BaYSe2H (P4/mmm)

BaYSe2H was derived from BaYSe2F (P4/mmm) by replacing F by H.

Method
We optimised the atoms and lattice with plane-wave HSE06 in VASP, keeping the symmetry. We then ran GLLB-SC (GPAW) on the result. For comparison we relaxed it with r2SCAN (VASP) and the machine-learned potential PET-MAD-S 1.6+D3(BJ).

Computing times, on virtual CPUs of a shared Intel Xeon server
Method | k-points | One run
HSE06 (VASP) | 3×3×4 | not given
r2SCAN (VASP) | 5×5×6 | not given
GLLB-SC (GPAW) | 5×5×6 | 60 s on 2 CPUs
mBEEF (VASP) | 5×5×6 | not given
CAM-B3LYP (VASP) | 3×3×4 | not given
PET-MAD-S 1.6+D3(BJ) | n/a | under 1 s on 1 CPU
One run is the wall time to compute the 5-atom cell from scratch, at fixed geometry with those k-points, plus any analysis of its bands, orbitals and charges, which differs between methods. Semilocal runs correct the energies, forces and stresses of HSE06 (VASP) and CAM-B3LYP (VASP) for a coarse k-mesh, and a single run's time leaves them out.

The HSE06 k-mesh is coarse, which can put its gap about 0.05 eV off.

Structure
The crystal is tetragonal (P4/mmm). Its primitive cell in POSCAR format:
BaYSe2H
1.0
5.5417 0 0
0 5.5417 0
0 0 4.2916
H Se Y Ba
1 2 1 1
Direct
0.5 0.5 0
0 0.5 0.5
0.5 0 0.5
0.5 0.5 0.5
0 0 0

Properties
Property | HSE06 | r2SCAN | PET-MAD-S 1.6+D3(BJ) | GLLB-SC
Band gap (eV) | 2.37 | 1.94 | n/a | 3.28
Formation energy (eV/atom) | −1.772 | −1.832 | −1.868 | n/a
Volume per atom (Å³) | 26.36 | 26.54 | 26.12 | n/a
Bulk modulus (GPa) | 51 | 51 | 51 | n/a
Harmonic-mean electron mass (m_e) | n/a | 0.450 | n/a | n/a
Harmonic-mean hole mass (m_e) | n/a | 0.47 | n/a | 0.51
Shear modulus (GPa) | 31 | 31 | 32 | n/a
Debye temperature from elasticity (K) | 279 | 281 | 286 | n/a
Highest TO phonon at Γ (cm⁻¹) | n/a | n/a | 1423 | n/a

In HSE06 the gap is indirect. CAM-B3LYP typically makes a semiconductor's gap 2.5 eV too wide. The hybrid CAM-B3LYP in the program VASP disagrees on the band gap, giving 5.24 eV.

Stability
At 0 K, PBEsol in the program GPAW finds it unstable, with imaginary vibration at the zone centre (down to 227i cm⁻¹).